Relaxed structures: Al2BP3

In Al2BP3, every P atom was replaced by N, As or Sb. Each began in the structure of Al2BP3, and the atoms and the lattice relaxed within its symmetry.

Al2BP3 (I-4m2), relaxed in RPBE (VASP):
{"group": "I-4m2", "cell": {"a": 3.646, "c": 16.177}, "sites": [["Al", "4e", 0, 0, 0.1594], ["B", "2b", 0, 0, 0.5], ["P", "2d", 0, 0.5, 0.75], ["P", "4f", 0, 0.5, 0.0671]]}

Al2BN3 (I-4m2), relaxed in PBEsol (Quantum ESPRESSO):
{"group": "I-4m2", "cell": {"a": 2.891, "c": 12.712}, "sites": [["Al", "4e", 0, 0, 0.1587], ["B", "2b", 0, 0, 0.5], ["N", "2d", 0, 0.5, 0.75], ["N", "4f", 0, 0.5, 0.0667]]}

Al2BN3 (I-4m2), relaxed in RPBE (VASP):
{"group": "I-4m2", "cell": {"a": 2.925, "c": 12.814}, "sites": [["Al", "4e", 0, 0, 0.1589], ["B", "2b", 0, 0, 0.5], ["N", "2d", 0, 0.5, 0.75], ["N", "4f", 0, 0.5, 0.0673]]}

Al2BN3 (I-4m2), relaxed in r2SCAN (VASP):
{"group": "I-4m2", "cell": {"a": 2.893, "c": 12.657}, "sites": [["Al", "4e", 0, 0, 0.1591], ["B", "2b", 0, 0, 0.5], ["N", "2d", 0, 0.5, 0.75], ["N", "4f", 0, 0.5, 0.0677]]}

Al2BAs3 (I-4m2), relaxed in RPBE (VASP):
{"group": "I-4m2", "cell": {"a": 3.833, "c": 16.845}, "sites": [["Al", "4e", 0, 0, 0.16], ["As", "2d", 0, 0.5, 0.75], ["As", "4f", 0, 0.5, 0.0685], ["B", "2b", 0, 0, 0.5]]}

Al2BSb3 (I-4m2), relaxed in PBEsol (Quantum ESPRESSO):
{"group": "I-4m2", "cell": {"a": 4.097, "c": 17.967}, "sites": [["Al", "4e", 0, 0, 0.1598], ["B", "2b", 0, 0, 0.5], ["Sb", "2d", 0, 0.5, 0.75], ["Sb", "4f", 0, 0.5, 0.0684]]}

Al2BSb3 (I-4m2), relaxed in RPBE (VASP):
{"group": "I-4m2", "cell": {"a": 4.187, "c": 18.282}, "sites": [["Al", "4e", 0, 0, 0.16], ["B", "2b", 0, 0, 0.5], ["Sb", "2d", 0, 0.5, 0.75], ["Sb", "4f", 0, 0.5, 0.0689]]}

Al2BAs3 (I-4m2), held on the lattice of Al2BP3, relaxed in PBEsol (Quantum ESPRESSO):
{"group": "I-4m2", "cell": {"a": 3.593, "c": 16.02}, "sites": [["Al", "4e", 0, 0, 0.1595], ["As", "2d", 0, 0.5, 0.75], ["As", "4f", 0, 0.5, 0.0671], ["B", "2b", 0, 0, 0.5]]}

Al2BAs3 (I-4m2), held on the lattice of Al2BP3, relaxed in RPBE (VASP):
{"group": "I-4m2", "cell": {"a": 3.646, "c": 16.177}, "sites": [["Al", "4e", 0, 0, 0.1596], ["As", "2d", 0, 0.5, 0.75], ["As", "4f", 0, 0.5, 0.0675], ["B", "2b", 0, 0, 0.5]]}
